Computed properties of Mg6Te5Se (P31m)

This crystal was modelled from CdSe (P63mc) by replacing 83.3% of the Se by Te in an ordered pattern, then replacing Cd by Mg.

Method
Structure relaxed by PBE in the program VASP. Also run on that structure: the hybrid PBE0@PBE (GPAW). Relaxed separately: the machine-learned potential PET-OMat-S.

Computing times, on virtual CPUs of a shared server
Method | k-points | One run
PBE (VASP) | 3×4×4 | not given
PBE0@PBE (GPAW) | 2×2×2 | 96 s on 4 CPUs
PET-OMat-S | n/a | under 1 s on 1 CPU
One run is the wall time to compute the 12-atom cell from scratch, at fixed geometry with those k-points, plus any analysis of its bands, orbitals and charges, which differs between methods.

Spin-orbit coupling is left out of the properties listed below, though the crystal holds Te.

Structure
The crystal is trigonal (P31m). Its primitive cell in POSCAR format:
Mg6Te5Se
1.0
0 0 7.3895
3.9377 6.8202 0
-7.8753 0 0
Te Se Mg
5 1 6
Direct
0.875 0.9936 0.6667
0.875 0.3397 0.3397
0.875 0.6667 0.9936
0.3777 0.3333 0
0.3777 0 0.3333
0.3779 0.6667 0.6667
0.493 0.9817 0.6667
0.493 0.3516 0.3516
0.493 0.6667 0.9817
0.9967 0.3333 0
0.0243 0.6667 0.6667
0.9967 0 0.3333

Stability
At 0 K, PET-OMat-S finds no imaginary vibration at the zone centre.

Properties
Band gap (eV): PBE gives 2.25, PBE0@PBE gives 3.72
Formation energy (eV/atom): PBE gives −0.935, PET-OMat-S gives −0.939
Volume per atom (Å³): PBE gives 33.08, PET-OMat-S gives 33.14
Bulk modulus (GPa): PET-OMat-S gives 37
Harmonic-mean electron mass (m_e): PBE gives 0.179
Harmonic-mean hole mass (m_e): PBE gives 0.47

In PBE the gap is direct in this ordered cell; the valence edge is mainly Te p; the conduction edge is mainly Te s and Mg s. Local-orbital PBE in the program CP2K has no result, as it failed a test of convergence.